Relaxed structures: Nb3AsTe3

In Nb3AsTe3, one Te atom in 18 was replaced by Se or I. All runs used one cell of 42 atoms, in which the atoms and the lattice relaxed.

Nb3AsTe3 (P63/m), relaxed in r2SCAN:
{"group": "P6_3/m", "cell": {"a": 10.492, "c": 3.584}, "sites": [["As", "2c", "1/3", "2/3", 0.25], ["Nb", "6h", 0.1251, 0.6213, 0.75], ["Te", "6h", 0.0518, 0.3305, 0.75]]}

Nb3AsTe3 (P63/m), relaxed in PBEsol:
{"group": "P6_3/m", "cell": {"a": 10.374, "c": 3.526}, "sites": [["As", "2d", "1/3", "2/3", 0.75], ["Nb", "6h", 0.1256, 0.5035, 0.25], ["Te", "6h", 0.0545, 0.7244, 0.25]]}

Nb3AsTe3 (P63/m), relaxed in HSE06:
{"group": "P6_3/m", "cell": {"a": 10.425, "c": 3.536}, "sites": [["As", "2c", "1/3", "2/3", 0.25], ["Nb", "6h", 0.1234, 0.5033, 0.75], ["Te", "6h", 0.0536, 0.7234, 0.75]]}

Se substituting for Te in Nb3AsTe3 (P63/m), 1 in 18, relaxed in r2SCAN:
42
Lattice="10.4682 0.0373 0 -5.2018 9.0418 0 0 0 10.74" pbc="T T T"
Te 7.234 0.499 0.895
Nb 4.567 1.185 0.895
Se 2.124 2.703 0.895
Nb 7.193 3.456 0.895
Nb 3.913 4.52 0.895
As 0.01 6.046 0.895
Te 6.438 6.102 0.895
Nb 1.371 4.544 2.628
Te -1.152 2.968 2.664
As 5.25 3.042 2.686
Nb -1.923 5.611 2.68
Te 3.249 6.555 2.688
Nb 0.615 7.929 2.69
Te -2.056 8.6 2.678
Te 7.274 0.483 4.474
Nb 4.61 1.147 4.463
Te 2.011 2.532 4.459
Nb 7.206 3.446 4.463
Nb 3.927 4.505 4.474
As 0.027 6.021 4.465
Te 6.443 6.087 4.476
Te -1.16 2.963 6.265
As 5.257 3.029 6.265
Nb 1.354 4.568 6.265
Nb -1.916 5.607 6.265
Te 3.257 6.547 6.265
Nb 0.64 7.91 6.265
Te -2.022 8.581 6.265
Te 7.274 0.483 8.056
Nb 4.61 1.147 8.067
Te 2.011 2.532 8.071
Nb 7.206 3.446 8.067
Nb 3.927 4.505 8.056
As 0.027 6.021 8.065
Te 6.443 6.087 8.054
As 5.25 3.042 9.844
Te 3.249 6.555 9.842
Nb 0.615 7.929 9.84
Te -1.152 2.968 9.866
Nb 1.371 4.544 9.902
Nb -1.923 5.611 9.85
Te -2.056 8.6 9.852

Se substituting for Te in Nb3AsTe3 (P63/m), 1 in 18, relaxed in PBEsol:
42
Lattice="10.3558 0.0359 0 -5.1468 8.9427 0 0 0 10.566" pbc="T T T"
Te 7.168 0.52 0.88
Nb 4.503 1.18 0.88
Se 2.122 2.646 0.88
Nb 7.113 3.414 0.88
Nb 3.885 4.47 0.88
As 0.009 5.98 0.88
Te 6.338 6.041 0.88
Te -1.114 2.937 2.621
As 5.195 3.008 2.644
Nb 1.346 4.488 2.588
Nb -1.902 5.562 2.637
Te 3.199 6.506 2.644
Nb 0.614 7.838 2.645
Te -2.05 8.478 2.636
Te 7.215 0.499 4.401
Nb 4.557 1.137 4.392
Te 2.001 2.476 4.387
Nb 7.128 3.4 4.393
Nb 3.89 4.457 4.404
As 0.027 5.954 4.392
Te 6.342 6.022 4.405
Te -1.117 2.93 6.163
As 5.202 2.993 6.163
Nb 1.333 4.514 6.163
Nb -1.895 5.554 6.163
Te 3.21 6.502 6.163
Nb 0.638 7.819 6.163
Te -2.019 8.462 6.163
Te 7.215 0.499 7.926
Nb 4.557 1.137 7.935
Te 2.001 2.476 7.94
Nb 7.128 3.4 7.934
Nb 3.89 4.457 7.923
As 0.027 5.954 7.935
Te 6.342 6.022 7.922
Te -1.114 2.937 9.706
As 5.195 3.008 9.683
Nb 1.346 4.488 9.739
Nb -1.902 5.562 9.69
Te 3.199 6.506 9.683
Nb 0.614 7.838 9.682
Te -2.05 8.478 9.691

Se substituting for Te in Nb3AsTe3 (P63/m), 1 in 18, relaxed in HSE06:
42
Lattice="10.4059 0.0345 0 -5.1731 8.9858 0 0 0 10.5999" pbc="T T T"
Te 7.202 0.512 0.883
Nb 4.541 1.162 0.883
Se 2.12 2.666 0.883
Nb 7.162 3.443 0.883
Nb 3.876 4.495 0.883
As 0.009 6.006 0.883
Te 6.379 6.065 0.883
Te -1.128 2.95 2.63
Nb 1.375 4.508 2.597
Nb -1.925 5.569 2.646
Te -2.054 8.527 2.644
As 5.218 3.022 2.651
Te 3.22 6.53 2.653
Nb 0.609 7.893 2.654
Te 7.241 0.495 4.416
Nb 4.584 1.125 4.406
Te 2.006 2.496 4.402
Nb 7.175 3.433 4.407
Nb 3.888 4.481 4.417
As 0.025 5.982 4.407
Te 6.382 6.05 4.418
Te -1.133 2.943 6.183
As 5.226 3.01 6.183
Nb 1.359 4.533 6.183
Nb -1.92 5.563 6.183
Te 3.229 6.525 6.183
Nb 0.632 7.874 6.183
Te -2.023 8.509 6.183
Nb 3.888 4.481 7.949
Te 6.382 6.05 7.948
Te 7.241 0.495 7.951
Nb 4.584 1.125 7.96
Te 2.006 2.496 7.965
Nb 7.175 3.433 7.959
As 0.025 5.982 7.96
Te -1.128 2.95 9.737
As 5.218 3.022 9.715
Nb -1.925 5.569 9.72
Te 3.22 6.53 9.714
Nb 0.609 7.893 9.712
Te -2.054 8.527 9.722
Nb 1.375 4.508 9.769

I substituting for Te in Nb3AsTe3 (P63/m), 1 in 18, relaxed in r2SCAN:
42
Lattice="10.4762 -0.0163 0 -5.2522 9.0838 0 0 0 10.7897" pbc="T T T"
Te 7.317 0.445 0.899
Nb 4.671 1.105 0.899
I 1.937 2.507 0.899
Nb 7.175 3.423 0.899
Nb 3.887 4.505 0.899
As -0.001 6.034 0.899
Te 6.412 6.055 0.899
Te -1.209 3.003 2.707
As 5.229 3.016 2.694
Nb 1.331 4.576 2.73
Nb -1.955 5.648 2.697
Te 3.242 6.544 2.701
Nb 0.61 7.936 2.688
Te -2.052 8.616 2.695
Te 7.289 0.457 4.494
Nb 4.627 1.133 4.499
Te 1.975 2.515 4.514
Nb 7.171 3.428 4.499
Nb 3.886 4.498 4.496
As -0.004 6.057 4.495
Te 6.419 6.07 4.497
Te -1.202 3.005 6.294
As 5.224 3.021 6.294
Nb 1.332 4.572 6.294
Nb -1.952 5.648 6.294
Te 3.241 6.548 6.294
Nb 0.606 7.943 6.294
Te -2.058 8.614 6.294
Te 7.289 0.457 8.094
Nb 4.627 1.133 8.089
Te 1.975 2.515 8.074
Nb 7.171 3.428 8.089
Nb 3.886 4.498 8.091
As -0.004 6.057 8.093
Te 6.419 6.07 8.091
Te -1.209 3.003 9.881
As 5.229 3.016 9.893
Nb 1.331 4.576 9.858
Nb -1.955 5.648 9.891
Te 3.242 6.544 9.887
Nb 0.61 7.936 9.9
Te -2.052 8.616 9.893

I substituting for Te in Nb3AsTe3 (P63/m), 1 in 18, relaxed in PBEsol:
42
Lattice="10.3653 -0.0103 0 -5.1916 8.9814 0 0 0 10.6084" pbc="T T T"
Te 7.242 0.472 0.884
Nb 4.603 1.114 0.884
I 1.953 2.464 0.884
Nb 7.101 3.381 0.884
Nb 3.864 4.457 0.884
As -0.002 5.971 0.884
Te 6.317 5.995 0.884
Nb 0.61 7.844 2.646
Te -2.045 8.494 2.649
Te -1.16 2.966 2.66
As 5.181 2.989 2.65
Nb 1.308 4.522 2.676
Nb -1.93 5.591 2.651
Te 3.192 6.499 2.655
Te 7.225 0.48 4.419
Nb 4.569 1.128 4.421
Te 1.975 2.466 4.44
Nb 7.099 3.386 4.423
Nb 3.862 4.452 4.421
As -0.004 5.989 4.419
Te 6.325 6.009 4.422
Te -1.154 2.965 6.188
As 5.175 2.989 6.188
Nb 1.307 4.524 6.188
Nb -1.926 5.589 6.188
Te 3.193 6.502 6.188
Nb 0.61 7.848 6.188
Te -2.048 8.492 6.188
Te 1.975 2.466 7.937
Te 7.225 0.48 7.957
Nb 4.569 1.128 7.956
Nb 7.099 3.386 7.953
Nb 3.862 4.452 7.956
As -0.004 5.989 7.957
Te 6.325 6.009 7.955
Te -1.16 2.966 9.717
As 5.181 2.989 9.726
Nb 1.308 4.522 9.7
Nb -1.93 5.591 9.726
Te 3.192 6.499 9.722
Nb 0.61 7.844 9.73
Te -2.045 8.494 9.727

I substituting for Te in Nb3AsTe3 (P63/m), 1 in 18, relaxed in HSE06:
42
Lattice="10.4045 -0.0148 0 -5.2151 9.0152 0 0 0 10.6681" pbc="T T T"
Te 7.272 0.46 0.889
Nb 4.633 1.092 0.889
I 1.937 2.469 0.889
Nb 7.14 3.405 0.889
Nb 3.844 4.479 0.889
As -0.003 5.99 0.889
Te 6.349 6.012 0.889
Te -1.179 2.978 2.676
As 5.194 2.998 2.666
Nb 1.34 4.528 2.69
Nb -1.955 5.597 2.667
Te 3.212 6.514 2.67
Nb 0.606 7.891 2.66
Te -2.049 8.535 2.665
Te 7.25 0.471 4.445
Nb 4.596 1.11 4.448
Nb 7.139 3.412 4.449
Nb 3.844 4.475 4.448
As -0.003 6.007 4.445
Te 6.354 6.027 4.447
Te 1.969 2.477 4.463
Te -1.17 2.979 6.223
As 5.19 3.001 6.223
Nb 1.343 4.528 6.223
Nb -1.952 5.596 6.223
Te 3.212 6.523 6.223
Nb 0.601 7.898 6.223
Te -2.055 8.533 6.223
Te 7.25 0.471 8.002
Nb 4.596 1.11 7.999
Te 1.969 2.477 7.984
Nb 7.139 3.412 7.997
Nb 3.844 4.475 7.998
As -0.003 6.007 8.002
Te 6.354 6.027 7.999
Te -1.179 2.978 9.77
As 5.194 2.998 9.78
Nb 1.34 4.528 9.757
Nb -1.955 5.597 9.779
Te 3.212 6.514 9.776
Nb 0.606 7.891 9.786
Te -2.049 8.535 9.781
